Relaxed structures: Pb7S5Se2

One point defect at a time was put into Pb7S5Se2: S-on-Se antisite; Pb-on-Se antisite. The perfect cell has 28 atoms. Its lattice was held, and the atoms relaxed.

Pb7S5Se2 (I4/mmm), relaxed in r2SCAN (our DFT code):
{"group": "I4/mmm", "cell": {"a": 4.269, "c": 42.21}, "sites": [["Pb", "2a", 0, 0, 0], ["Pb", "4e", 0, 0, 0.1408], ["Pb", "4e", 0, 0, 0.2877], ["Pb", "4e", 0, 0, 0.4293], ["S", "2b", 0, 0, 0.5], ["S", "4e", 0, 0, 0.0705], ["S", "4e", 0, 0, 0.3587], ["Se", "4e", 0, 0, 0.2138]]}

Pb7S5Se2 (I4/mmm), relaxed in r2SCAN+rVV10 (our DFT code):
{"group": "I4/mmm", "cell": {"a": 4.244, "c": 42.002}, "sites": [["Pb", "2a", 0, 0, 0], ["Pb", "4e", 0, 0, 0.1409], ["Pb", "4e", 0, 0, 0.2876], ["Pb", "4e", 0, 0, 0.4293], ["S", "2b", 0, 0, 0.5], ["S", "4e", 0, 0, 0.0706], ["S", "4e", 0, 0, 0.3587], ["Se", "4e", 0, 0, 0.2139]]}

A neutral S-on-Se antisite in Pb7S5Se2 (I4/mmm), 28-atom cell, relaxed in r2SCAN (our DFT code):
28
Lattice="4.2692 4.2692 0 -4.2692 4.2692 0 -2.1346 2.1346 21.1049" pbc="T T T"
Pb 0 0 0.002
Pb -2.135 2.135 2.979
S -4.269 4.269 2.983
S 0 4.269 2.976
Pb -2.135 6.404 3.009
Pb 0 4.269 5.947
S -2.135 2.135 5.961
Pb -4.269 4.269 5.951
S -2.135 6.404 5.986
Pb -2.135 2.135 8.948
Se -4.269 4.269 9.035
Se 0 4.269 9.032
Pb -2.135 6.404 9.072
Se -2.135 2.135 12.078
Pb -4.269 4.269 12.14
Pb 0 4.269 12.141
S -2.135 6.404 12.096
S -4.269 4.269 15.123
S 0 4.269 15.121
Pb -2.135 6.404 15.092
Pb -2.135 2.135 15.165
S -2.135 2.135 18.124
Pb -4.269 4.269 18.111
Pb 0 4.269 18.119
S -2.135 6.404 18.1
S -4.269 4.269 21.096
S 0 4.269 21.098
Pb -2.135 6.404 21.09

A neutral S-on-Se antisite in Pb7S5Se2 (I4/mmm), 28-atom cell, relaxed in PBEsol (our DFT code):
28
Lattice="4.218 4.218 0 -4.218 4.218 0 -2.109 2.109 20.8507" pbc="T T T"
Pb 0 0 0.002
S 2.109 2.109 0.002
Pb -2.109 2.109 2.941
S -4.218 4.218 2.947
S 0 4.218 2.941
Pb -2.109 6.327 2.972
S -2.109 2.109 5.889
Pb -4.218 4.218 5.882
Pb 0 4.218 5.878
S -2.109 6.327 5.929
Pb -2.109 2.109 8.837
Se -4.218 4.218 8.931
Se 0 4.218 8.93
Pb -2.109 6.327 8.958
Se -2.109 2.109 11.922
S -2.109 6.327 11.948
Pb -4.218 4.218 11.992
Pb 0 4.218 11.993
S -4.218 4.218 14.941
S 0 4.218 14.944
Pb -2.109 6.327 14.907
Pb -2.109 2.109 14.977
S -2.109 2.109 17.905
Pb -4.218 4.218 17.89
Pb 0 4.218 17.899
S -2.109 6.327 17.88
S -4.218 4.218 20.842
Pb -2.109 6.327 20.835

A neutral S-on-Se antisite in Pb7S5Se2 (I4/mmm), 28-atom cell, relaxed in r2SCAN+rVV10 (our DFT code):
28
Lattice="4.2441 4.2441 0 -4.2441 4.2441 0 -2.1221 2.1221 21.001" pbc="T T T"
Pb 0 0 0.003
Pb -2.122 2.122 2.965
S -4.244 4.244 2.969
S 0 4.244 2.961
Pb -2.122 6.366 2.995
S -2.122 2.122 5.933
Pb -4.244 4.244 5.925
Pb 0 4.244 5.921
S -2.122 6.366 5.965
Pb -2.122 2.122 8.905
Se -4.244 4.244 8.993
Se 0 4.244 8.99
Pb -2.122 6.366 9.025
Se -2.122 2.122 12.012
S -2.122 6.366 12.033
Pb -4.244 4.244 12.077
Pb 0 4.244 12.079
S -4.244 4.244 15.047
S 0 4.244 15.047
Pb -2.122 6.366 15.016
Pb -2.122 2.122 15.086
S -2.122 2.122 18.034
Pb -4.244 4.244 18.021
Pb 0 4.244 18.029
S -2.122 6.366 18.008
S -4.244 4.244 20.992
S 0 4.244 20.998
Pb -2.122 6.366 20.986

A neutral S-on-Se antisite in Pb7S5Se2 (I4/mmm), 28-atom cell, relaxed in LDA (CP2K):
28
Lattice="4.1492 4.1492 0 -4.1492 4.1492 0 -2.0746 2.0746 20.5142" pbc="T T T"
Pb 0 0 0.004
Pb -2.075 2.075 2.898
S -4.149 4.149 2.896
S 0 4.149 2.89
Pb -2.075 6.224 2.927
S -2.075 2.075 5.798
Pb -4.149 4.149 5.79
Pb 0 4.149 5.787
S -2.075 6.224 5.832
Pb -2.075 2.075 8.702
Se -4.149 4.149 8.781
Se 0 4.149 8.78
Pb -2.075 6.224 8.815
Se -2.075 2.075 11.728
S -2.075 6.224 11.748
Pb -4.149 4.149 11.801
Pb 0 4.149 11.803
Pb -2.075 2.075 14.736
S -4.149 4.149 14.694
S 0 4.149 14.695
Pb -2.075 6.224 14.673
S -2.075 2.075 17.612
Pb -4.149 4.149 17.605
Pb 0 4.149 17.614
S -2.075 6.224 17.587
S -4.149 4.149 20.505
S 0 4.149 20.511
Pb -2.075 6.224 20.503

A neutral Pb-on-Se antisite in Pb7S5Se2 (I4/mmm), 28-atom cell, relaxed in r2SCAN (our DFT code):
28
Lattice="4.2692 4.2692 0 -4.2692 4.2692 0 -2.1346 2.1346 21.1049" pbc="T T T"
S 2.094 6.421 0.018
Pb -4.241 4.276 0.078
Pb 0.018 4.258 0.06
S -4.295 4.295 2.914
S -0.04 4.254 2.896
Pb -2.083 6.405 2.956
Pb -2.068 2.143 3.059
S -2.167 6.405 5.785
S -2.098 2.171 5.958
Pb 0.073 4.246 5.968
Pb -4.175 4.291 5.974
Pb -1.963 6.424 8.692
Se -4.176 4.318 8.937
Se 0.089 4.256 8.925
Pb -2.06 2.148 9.056
Pb -2.418 6.396 11.78
Se 2.07 6.411 12.095
Pb -0.112 4.391 12.441
Pb -0.123 8.418 12.455
S -0.102 4.317 15.233
Pb -2.162 6.399 15.225
Pb 2.114 6.405 15.29
S -0.102 8.5 15.252
S -2.249 6.397 18.081
S 2.062 6.417 18.119
Pb -4.268 4.274 18.248
Pb -0.007 4.266 18.217
S -0.072 4.271 21.067

A neutral Pb-on-Se antisite in Pb7S5Se2 (I4/mmm), 28-atom cell, relaxed in PBEsol (our DFT code):
28
Lattice="4.218 4.218 0 -4.218 4.218 0 -2.109 2.109 20.8507" pbc="T T T"
S -2.12 2.122 0.046
Pb -0.012 4.216 0.043
Pb -0.005 0.009 0.06
S -4.196 4.226 2.92
S 0.034 4.21 2.895
Pb -2.057 6.325 2.908
Pb -2.058 2.106 3.015
S -2.059 6.316 5.732
S -2.004 2.109 5.933
Pb -4.096 4.245 5.905
Pb 0.125 4.172 5.897
Pb -1.719 6.308 8.572
Pb -1.956 2.103 8.936
Se 0.248 4.121 8.894
Se -3.985 4.292 8.905
Pb -2.717 6.373 11.512
Se 2.047 6.337 11.964
Pb -0.275 4.502 12.269
Pb -0.242 8.207 12.28
S -0.126 4.26 15.045
Pb -2.261 6.344 15.009
Pb 2.032 6.342 15.075
S -0.117 8.426 15.074
S -2.194 6.335 17.854
S 2.03 6.342 17.924
Pb -0.07 4.242 17.974
Pb -0.065 8.435 18.008
S -0.033 4.212 20.822

A neutral Pb-on-Se antisite in Pb7S5Se2 (I4/mmm), 28-atom cell, relaxed in r2SCAN+rVV10 (our DFT code):
28
Lattice="4.2441 4.2441 0 -4.2441 4.2441 0 -2.1221 2.1221 21.001" pbc="T T T"
Pb -0.003 4.243 0.049
S 2.096 6.372 0.03
Pb -4.241 4.254 0.071
S -0.013 4.235 2.896
S -4.253 4.264 2.916
Pb -2.091 6.372 2.936
Pb -2.083 2.129 3.041
S -2.134 6.369 5.758
S -2.083 2.134 5.946
Pb 0.067 4.234 5.939
Pb -4.172 4.272 5.948
Pb -1.937 6.386 8.649
Se 0.106 4.222 8.91
Se -4.133 4.296 8.925
Pb -2.042 2.134 9.006
Pb -2.43 6.357 11.712
Se 2.078 6.372 12.039
Pb -0.118 4.381 12.359
Pb -0.132 8.352 12.379
Pb -2.199 6.365 15.127
S -0.077 4.279 15.153
Pb 2.086 6.37 15.202
S -0.078 8.46 15.179
S -2.202 6.362 17.992
S 2.067 6.376 18.037
Pb -0.032 4.252 18.115
Pb -0.026 8.487 18.15
S -0.047 4.246 20.963

A neutral Pb-on-Se antisite in Pb7S5Se2 (I4/mmm), 28-atom cell, relaxed in LDA (CP2K):
28
Lattice="4.1492 4.1492 0 -4.1492 4.1492 0 -2.0746 2.0746 20.5142" pbc="T T T"
S 2.051 6.23 0.032
Pb -4.144 4.159 0.066
Pb 0 4.152 0.051
S 0.004 4.144 2.832
S -4.152 4.161 2.852
Pb -2.033 6.234 2.873
Pb -2.032 2.083 2.97
S -2.06 6.224 5.639
S -2.029 2.084 5.822
Pb 0.076 4.144 5.802
Pb -4.07 4.177 5.809
Pb -1.872 6.248 8.462
Se 0.114 4.128 8.718
Se -4.031 4.2 8.734
Pb -1.986 2.089 8.787
Pb -2.436 6.21 11.422
Se 2.02 6.227 11.747
Pb -0.138 4.304 12.063
Pb -0.155 8.142 12.084
S -0.083 4.175 14.79
Pb -2.153 6.225 14.787
Pb 2.037 6.23 14.841
S -0.087 8.276 14.816
S -2.145 6.22 17.563
S 2.009 6.229 17.618
Pb -0.033 4.163 17.697
Pb -0.032 8.294 17.729
S -0.036 4.146 20.48
